Relaxed structures: CuCrP2S6

In CuCrP2S6, every Cr atom was replaced by V or Mo. Each began in the structure of CuCrP2S6, and the atoms and the lattice relaxed within its symmetry.

CuCrP2S6 (C2), spin-polarized, unstable to distortion according to a learned potential, relaxed in rev-vdW-DF2 (VASP):
{"group": "C2", "cell": {"a": 5.867, "b": 10.175, "c": 6.599, "beta": 107.02}, "sites": [["Cr", "2a", 0, 0.3316, 0], ["Cu", "2a", 0, 0.6752, 0], ["P", "4c", 0.0569, 0.9993, 0.1733], ["S", "4c", 0.2364, 0.3332, 0.7528], ["S", "4c", 0.2396, 0.1728, 0.2487], ["S", "4c", 0.2401, 0.4912, 0.2455]]}
